MgRh2CuB (P4/mmm)

MgRh2CuB was built from MgRh2PtB (P4/mmm) by replacing Pt by Cu.

How was it computed?
We optimised the atoms and lattice with plane-wave r2SCAN in our DFT code, keeping the symmetry. For comparison we relaxed it with the hybrid HSE06 (our DFT code).

Computing times, on virtual CPUs of a shared AMD EPYC server
Method | k-points | One run
r2SCAN (our DFT code) | 9×9×9 | 30 s on 1 CPU
SCAN (GPAW) | 9×9×9 | not given
HSE06 (our DFT code) | 7×7×7 | 36 s on 2 CPUs
One run is the wall time to compute the 5-atom cell from scratch, at fixed geometry with those k-points, plus any analysis of its bands, orbitals and charges, which differs between methods.

The plasma energy is the unscreened one, from the bands' slopes on the Fermi surface, which was sampled on a fine grid of its own, and not on the k-mesh. It is not the plasmon's energy, which is shifted by transitions between bands. Among metals that have been measured, Drude fits to optical data mostly come within 10% of such values for simple and noble metals. They are up to about 40% lower for transition metals and their compounds, and lower still for strongly correlated ones. The mean over directions is a root mean square. The resistivity is only the part that phonons cause in a perfect, ordered crystal, by the Boltzmann equation with harmonic phonons and no thermal expansion. In tests, half of 74 compounds measured 1.1 to 2 times r2SCAN's value, or 1.2 to 2.1 times PBEsol's, in part from their defects. A quarter measured more, carbides often several times as much, and a few about a third less than was computed. The mean over directions is the inverse of the mean conductivity, and is near a polycrystal's value. HSE06 tends to make a metal's bands too wide and its moments too large, so a GGA is often nearer to measurement.

Where are the atoms?
The crystal is tetragonal, P4/mmm (No. 123), with a = 4.083 Å, c = 3.897 Å. Its sites are B 1d (1/2, 1/2, 1/2); Mg 1a (0, 0, 0); Rh 2e (0, 1/2, 1/2); Cu 1c (1/2, 1/2, 0).

What is known of its stability?
At 0 K, r2SCAN finds no imaginary vibration in a supercell of 135 atoms.

What does the calculation predict?
Property | Method and value
Formation energy (eV/atom) | r2SCAN gives −0.375, HSE06 gives −0.493
Volume per atom (Å³) | r2SCAN gives 12.99, HSE06 gives 12.97
Resistivity from phonons at 300 K (mean over directions), in μΩ cm | r2SCAN gives 24.6
Drude plasma energy (mean over directions), in eV | r2SCAN gives 2.28

It has no band gap in r2SCAN. It has none in HSE06 either.